Relaxed structures: CuNbO3

The crystal structure of CuNbO3 was changed from R-3c to R3c, R-3 or C2/m. The composition was held, and the atoms and the lattice relaxed within each structure's symmetry.

CuNbO3 (C2/m), relaxed in PBE (GPAW):
{"group": "C2/m", "cell": {"a": 5.427, "b": 9.585, "c": 6.434, "beta": 110.71}, "sites": [["Cu", "4h", 0, 0.2895, 0.5], ["Nb", "4g", 0, 0.1561, 0], ["O", "4i", 0.0344, 0, 0.8204], ["O", "8j", 0.1419, 0.2895, 0.8081]]}
